Relaxed structures: MoB2

In MoB2, one Mo atom in 8 was replaced by Sn or Hf. All runs used one cell of 24 atoms, in which the atoms and the lattice relaxed.

Sn substituting for Mo in MoB2 (R-3m), 1 in 8, relaxed in r2SCAN:
{"group": "R3m", "cell": {"a": 6.026, "c": 21.419}, "sites": [["B", "3a", 0, 0, 0.1704], ["B", "3a", 0, 0, 0.3175], ["B", "3a", 0, 0, 0.6903], ["B", "3a", 0, 0, 0.8322], ["B", "9b", 0.1677, 0.3353, 0.4972], ["B", "9b", 0.168, 0.336, 0.1627], ["B", "9b", 0.168, 0.336, 0.0134], ["B", "9b", 0.1758, 0.3516, 0.6556], ["Mo", "3a", 0, 0, 0.4223], ["Mo", "9b", 0.1678, 0.3355, 0.9083], ["Mo", "9b", 0.1716, 0.3432, 0.7562], ["Sn", "3a", 0, 0, 0.5869]]}

Sn substituting for Mo in MoB2 (R-3m), 1 in 8, relaxed in PBEsol:
{"group": "R3m", "cell": {"a": 6.006, "c": 21.293}, "sites": [["B", "3a", 0, 0, 0.168], ["B", "3a", 0, 0, 0.3095], ["B", "3a", 0, 0, 0.6829], ["B", "3a", 0, 0, 0.8298], ["B", "9b", 0.0018, 0.5009, 0.836], ["B", "9b", 0.0024, 0.5012, 0.1706], ["B", "9b", 0.0032, 0.5016, 0.3196], ["B", "9b", 0.0192, 0.5096, 0.678], ["Mo", "3a", 0, 0, 0.5775], ["Mo", "9b", 0.0015, 0.5008, 0.4253], ["Mo", "9b", 0.0093, 0.5046, 0.5768], ["Sn", "3a", 0, 0, 0.4132]]}

Sn substituting for Mo in MoB2 (R-3m), 1 in 8, relaxed in HSE06:
{"group": "R3m", "cell": {"a": 6.007, "c": 21.24}, "sites": [["B", "3a", 0, 0, 0.171], ["B", "3a", 0, 0, 0.317], ["B", "3a", 0, 0, 0.6905], ["B", "3a", 0, 0, 0.8321], ["B", "9b", 0.1678, 0.3356, 0.4972], ["B", "9b", 0.168, 0.3359, 0.1625], ["B", "9b", 0.168, 0.3359, 0.0138], ["B", "9b", 0.176, 0.3521, 0.6554], ["Mo", "3a", 0, 0, 0.4225], ["Mo", "9b", 0.1677, 0.3354, 0.9081], ["Mo", "9b", 0.1719, 0.3438, 0.7564], ["Sn", "3a", 0, 0, 0.5867]]}

Sn substituting for Mo in MoB2 (R-3m), 1 in 8, relaxed in HISS:
{"group": "R3m", "cell": {"a": 5.985, "c": 21.136}, "sites": [["B", "3a", 0, 0, 0.1712], ["B", "3a", 0, 0, 0.3171], ["B", "3a", 0, 0, 0.6901], ["B", "3a", 0, 0, 0.8321], ["B", "9b", 0.1678, 0.3356, 0.0138], ["B", "9b", 0.1679, 0.3357, 0.4973], ["B", "9b", 0.168, 0.336, 0.1626], ["B", "9b", 0.1757, 0.3514, 0.6553], ["Mo", "3a", 0, 0, 0.4226], ["Mo", "9b", 0.1677, 0.3354, 0.908], ["Mo", "9b", 0.1719, 0.3438, 0.7565], ["Sn", "3a", 0, 0, 0.5864]]}

Hf substituting for Mo in MoB2 (R-3m), 1 in 8, relaxed in r2SCAN:
{"group": "R3m", "cell": {"a": 6.045, "c": 21.139}, "sites": [["B", "3a", 0, 0, 0.1694], ["B", "3a", 0, 0, 0.3181], ["B", "3a", 0, 0, 0.6843], ["B", "3a", 0, 0, 0.8325], ["B", "9b", 0.0001, 0.5001, 0.6811], ["B", "9b", 0.1667, 0.3335, 0.1646], ["B", "9b", 0.1679, 0.3357, 0.499], ["B", "9b", 0.169, 0.338, 0.6542], ["Hf", "3a", 0, 0, 0.5761], ["Mo", "3a", 0, 0, 0.4232], ["Mo", "9b", 0.167, 0.334, 0.9088], ["Mo", "9b", 0.1692, 0.3383, 0.7578]]}

Hf substituting for Mo in MoB2 (R-3m), 1 in 8, relaxed in PBEsol:
{"group": "R3m", "cell": {"a": 6.019, "c": 21.042}, "sites": [["B", "3a", 0, 0, 0.1676], ["B", "3a", 0, 0, 0.3155], ["B", "3a", 0, 0, 0.6821], ["B", "3a", 0, 0, 0.8309], ["B", "9b", 0.0001, 0.5, 0.1687], ["B", "9b", 0.0001, 0.5, 0.3186], ["B", "9b", 0.0022, 0.5011, 0.8342], ["B", "9b", 0.0049, 0.5024, 0.6795], ["Hf", "3a", 0, 0, 0.4241], ["Mo", "3a", 0, 0, 0.5766], ["Mo", "9b", 0.0004, 0.5002, 0.4246], ["Mo", "9b", 0.0044, 0.5022, 0.5755]]}

Hf substituting for Mo in MoB2 (R-3m), 1 in 8, relaxed in HSE06:
{"group": "R3m", "cell": {"a": 6.025, "c": 20.999}, "sites": [["B", "3a", 0, 0, 0.1701], ["B", "3a", 0, 0, 0.3177], ["B", "3a", 0, 0, 0.6849], ["B", "3a", 0, 0, 0.8324], ["B", "9b", 0.0001, 0.5001, 0.6815], ["B", "9b", 0.1667, 0.3334, 0.1642], ["B", "9b", 0.168, 0.336, 0.4989], ["B", "9b", 0.1695, 0.3389, 0.6541], ["Hf", "3a", 0, 0, 0.5761], ["Mo", "3a", 0, 0, 0.4233], ["Mo", "9b", 0.167, 0.3339, 0.9086], ["Mo", "9b", 0.1696, 0.3391, 0.7579]]}

Hf substituting for Mo in MoB2 (R-3m), 1 in 8, relaxed in HISS:
{"group": "R3m", "cell": {"a": 6.005, "c": 20.91}, "sites": [["B", "3a", 0, 0, 0.1703], ["B", "3a", 0, 0, 0.3176], ["B", "3a", 0, 0, 0.6849], ["B", "3a", 0, 0, 0.8324], ["B", "9b", 0.0003, 0.5001, 0.6815], ["B", "9b", 0.1667, 0.3335, 0.1641], ["B", "9b", 0.1681, 0.3361, 0.4989], ["B", "9b", 0.1694, 0.3389, 0.6542], ["Hf", "3a", 0, 0, 0.5762], ["Mo", "3a", 0, 0, 0.4234], ["Mo", "9b", 0.1669, 0.3339, 0.9085], ["Mo", "9b", 0.1696, 0.3392, 0.758]]}
